Relaxed structures: CsPbF3

In CsPbF3, every Pb atom was replaced by Sr or Cd. Each began in the structure of CsPbF3, and the atoms and the lattice relaxed within its symmetry.

CsPbF3 (R3c), relaxed in PBEsol (ABINIT) (doubtful):
{"group": "R3c", "cell": {"a": 6.833, "c": 16.212}, "sites": [["Cs", "6a", 0, 0, 0.2607], ["F", "18b", 0.1194, 0.359, 0.5825], ["Pb", "6a", 0, 0, 0.0066]]}

CsPbF3 (R3c), relaxed in PBE (Quantum ESPRESSO):
{"group": "R3c", "cell": {"a": 6.935, "c": 16.719}, "sites": [["Cs", "6a", 0, 0, 0.2587], ["F", "18b", 0.1209, 0.3502, 0.584], ["Pb", "6a", 0, 0, 0.0041]]}

CsPbF3 (R3c), relaxed in vdW-DF-cx (SIESTA):
{"group": "R3c", "cell": {"a": 6.881, "c": 16.22}, "sites": [["Cs", "6a", 0, 0, 0.2603], ["F", "18b", 0.1133, 0.3571, 0.5823], ["Pb", "6a", 0, 0, 0.0076]]}

CsSrF3 (R-3c), relaxed in PBE (Quantum ESPRESSO):
{"group": "R-3c", "cell": {"a": 6.818, "c": 16.579}, "sites": [["Cs", "6a", 0, 0, 0.25], ["F", "18e", 0, 0.4537, 0.25], ["Sr", "6b", 0, 0, 0]]}

CsSrF3 (R-3c), relaxed in LAK (VASP):
{"group": "R-3c", "cell": {"a": 6.773, "c": 16.237}, "sites": [["Cs", "6a", 0, 0, 0.25], ["F", "18e", 0, 0.4488, 0.25], ["Sr", "6b", 0, 0, 0]]}

CsSrF3 (R-3c), relaxed in vdW-DF-cx (SIESTA):
{"group": "R-3c", "cell": {"a": 6.753, "c": 16.262}, "sites": [["Cs", "6a", 0, 0, 0.25], ["F", "18e", 0, 0.4474, 0.25], ["Sr", "6b", 0, 0, 0]]}

CsCdF3 (R3c), held on the lattice of CsPbF3, relaxed in PBEsol (ABINIT) (doubtful):
{"group": "R3c", "cell": {"a": 6.831, "c": 16.223}, "sites": [["Cd", "6a", 0, 0, 0.003], ["Cs", "6a", 0, 0, 0.2534], ["F", "18b", 0, 0.4999, 0.2528]]}

CsCdF3 (started in R3c), held on the lattice of CsPbF3, relaxed in LAK (VASP):
{"group": "R3m", "cell": {"a": 6.935, "c": 8.011}, "sites": [["Cd", "3a", 0, 0, 0.0059], ["Cs", "3a", 0, 0, 0.5057], ["F", "9b", 0.1667, 0.3334, 0.8393]]}

CsCdF3 (started in R3c), held on the lattice of CsPbF3, relaxed in vdW-DF-cx (SIESTA):
{"group": "R3m", "cell": {"a": 6.88, "c": 8.113}, "sites": [["Cd", "3a", 0, 0, 0.006], ["Cs", "3a", 0, 0, 0.506], ["F", "9b", 0.1667, 0.3333, 0.8392]]}
